Relaxed structures: BiSbSeTe2

In BiSbSeTe2, every Bi atom was replaced by Sc, As or In. Each began in the structure of BiSbSeTe2, and the atoms and the lattice relaxed within its symmetry.

BiSbSeTe2 (Cm), relaxed in PBEsol (VASP):
{"group": "Cm", "cell": {"a": 20.083, "b": 4.236, "c": 7.314, "beta": 96.78}, "sites": [["Bi", "2a", 0.404, 0, 0.7937], ["Bi", "2a", 0.4061, 0.5, 0.3139], ["Sb", "2a", 0.0952, 0, 0.6948], ["Sb", "2a", 0.1006, 0.5, 0.1968], ["Se", "2a", 0.0068, 0.5, 0.5015], ["Se", "2a", 0.1686, 0.5, 0.886], ["Te", "2a", 0.0032, 0, 0.0031], ["Te", "2a", 0.1865, 0, 0.3933], ["Te", "2a", 0.3106, 0.5, 0.6092], ["Te", "2a", 0.3185, 0, 0.1078]]}

BiSbSeTe2 (Cm), relaxed in rev-vdW-DF2 (CP2K):
{"group": "Cm", "cell": {"a": 20.581, "b": 4.317, "c": 7.454, "beta": 96.81}, "sites": [["Bi", "2a", 0.0939, 0, 0.6873], ["Bi", "2a", 0.0952, 0.5, 0.2058], ["Sb", "2a", 0.3992, 0, 0.8042], ["Sb", "2a", 0.4051, 0.5, 0.305], ["Se", "2a", 0.3318, 0, 0.1133], ["Se", "2a", 0.4942, 0, 0.4977], ["Te", "2a", 0.1806, 0.5, 0.8929], ["Te", "2a", 0.1872, 0, 0.39], ["Te", "2a", 0.3154, 0.5, 0.6069], ["Te", "2a", 0.4973, 0.5, 0.9968]]}

ScSbSeTe2 (Cm), relaxed in PBEsol (VASP):
{"group": "Cm", "cell": {"a": 19.959, "b": 4.07, "c": 7.024, "beta": 96.34}, "sites": [["Sb", "2a", 0.0944, 0, 0.693], ["Sb", "2a", 0.0999, 0.5, 0.1961], ["Sc", "2a", 0.4056, 0, 0.7924], ["Sc", "2a", 0.4083, 0.5, 0.3185], ["Se", "2a", 0.1692, 0.5, 0.8823], ["Se", "2a", 0.4897, 0, 0.4998], ["Te", "2a", 0.1882, 0, 0.391], ["Te", "2a", 0.3226, 0.5, 0.6134], ["Te", "2a", 0.3295, 0, 0.115], ["Te", "2a", 0.4926, 0.5, 0.9985]]}

ScSbSeTe2 (Cm), relaxed in rev-vdW-DF2 (CP2K):
{"group": "Cm", "cell": {"a": 20.315, "b": 4.137, "c": 7.141, "beta": 96.41}, "sites": [["Sb", "2a", 0.4, 0, 0.8045], ["Sb", "2a", 0.4053, 0.5, 0.3054], ["Sc", "2a", 0.0921, 0, 0.6819], ["Sc", "2a", 0.094, 0.5, 0.2086], ["Se", "2a", 0.0121, 0.5, 0.5009], ["Se", "2a", 0.3301, 0, 0.1165], ["Te", "2a", 0.0088, 0, 0.0015], ["Te", "2a", 0.1693, 0.5, 0.8864], ["Te", "2a", 0.1755, 0, 0.3854], ["Te", "2a", 0.3127, 0.5, 0.6089]]}

AsSbSeTe2 (Cm), relaxed in PBEsol (VASP):
{"group": "Cm", "cell": {"a": 19.616, "b": 4.066, "c": 7.011, "beta": 96.84}, "sites": [["As", "2a", 0.4053, 0.5, 0.3104], ["As", "2a", 0.4063, 0, 0.7959], ["Sb", "2a", 0.0893, 0, 0.6905], ["Sb", "2a", 0.098, 0.5, 0.1982], ["Se", "2a", 0.17, 0.5, 0.8861], ["Se", "2a", 0.4952, 0, 0.4991], ["Te", "2a", 0.1911, 0, 0.3974], ["Te", "2a", 0.3228, 0.5, 0.6133], ["Te", "2a", 0.3276, 0, 0.108], ["Te", "2a", 0.4944, 0.5, 0.0012]]}

AsSbSeTe2 (Cm), relaxed in rev-vdW-DF2 (CP2K):
{"group": "Cm", "cell": {"a": 20.103, "b": 4.144, "c": 7.141, "beta": 96.88}, "sites": [["As", "2a", 0.4032, 0.5, 0.3087], ["As", "2a", 0.4083, 0, 0.794], ["Sb", "2a", 0.088, 0, 0.691], ["Sb", "2a", 0.0997, 0.5, 0.1965], ["Se", "2a", 0.1696, 0.5, 0.8863], ["Se", "2a", 0.4947, 0, 0.5015], ["Te", "2a", 0.1896, 0, 0.3986], ["Te", "2a", 0.3246, 0.5, 0.6145], ["Te", "2a", 0.3277, 0, 0.1063], ["Te", "2a", 0.4946, 0.5, 0.0026]]}

InSbSeTe2 (Cm), relaxed in PBEsol (VASP):
{"group": "Cm", "cell": {"a": 19.523, "b": 4.252, "c": 7.186, "beta": 93.69}, "sites": [["In", "2a", 0.0852, 0.5, 0.2083], ["In", "2a", 0.1171, 0, 0.729], ["Sb", "2a", 0.3964, 0, 0.8016], ["Sb", "2a", 0.4088, 0.5, 0.3062], ["Se", "2a", 0.3298, 0, 0.1145], ["Se", "2a", 0.4926, 0, 0.4759], ["Te", "2a", 0.0038, 0, 0.9656], ["Te", "2a", 0.1681, 0, 0.3783], ["Te", "2a", 0.1871, 0.5, 0.9186], ["Te", "2a", 0.3112, 0.5, 0.6019]]}

InSbSeTe2 (Cm), relaxed in rev-vdW-DF2 (CP2K):
{"group": "Cm", "cell": {"a": 20.028, "b": 4.327, "c": 7.314, "beta": 93.69}, "sites": [["In", "2a", 0.0841, 0.5, 0.2096], ["In", "2a", 0.1195, 0, 0.734], ["Sb", "2a", 0.3953, 0, 0.8029], ["Sb", "2a", 0.4089, 0.5, 0.3052], ["Se", "2a", 0.3294, 0, 0.1121], ["Se", "2a", 0.492, 0, 0.4723], ["Te", "2a", 0.005, 0, 0.9612], ["Te", "2a", 0.1661, 0, 0.38], ["Te", "2a", 0.1874, 0.5, 0.9234], ["Te", "2a", 0.3124, 0.5, 0.5994]]}

InSbSeTe2 (Cm), held on the lattice of BiSbSeTe2, relaxed in PBEsol (VASP):
{"group": "Cm", "cell": {"a": 20.085, "b": 4.236, "c": 7.314, "beta": 96.78}, "sites": [["In", "2a", 0.4051, 0.5, 0.3024], ["In", "2a", 0.4072, 0, 0.7948], ["Sb", "2a", 0.0892, 0, 0.6929], ["Sb", "2a", 0.0973, 0.5, 0.1962], ["Se", "2a", 0.1626, 0.5, 0.8867], ["Se", "2a", 0.4988, 0, 0.5056], ["Te", "2a", 0.182, 0, 0.3981], ["Te", "2a", 0.3302, 0, 0.1083], ["Te", "2a", 0.3303, 0.5, 0.6092], ["Te", "2a", 0.4974, 0.5, 0.0058]]}

InSbSeTe2 (Cm), held on the lattice of BiSbSeTe2, relaxed in rev-vdW-DF2 (CP2K):
{"group": "Cm", "cell": {"a": 20.576, "b": 4.317, "c": 7.453, "beta": 96.82}, "sites": [["In", "2a", 0.083, 0.5, 0.2185], ["In", "2a", 0.1167, 0, 0.7514], ["Sb", "2a", 0.3975, 0, 0.7903], ["Sb", "2a", 0.4103, 0.5, 0.2942], ["Se", "2a", 0.3334, 0, 0.0843], ["Se", "2a", 0.4919, 0, 0.4682], ["Te", "2a", 0.0052, 0, 0.9667], ["Te", "2a", 0.1611, 0, 0.406], ["Te", "2a", 0.184, 0.5, 0.9446], ["Te", "2a", 0.3169, 0.5, 0.5759]]}
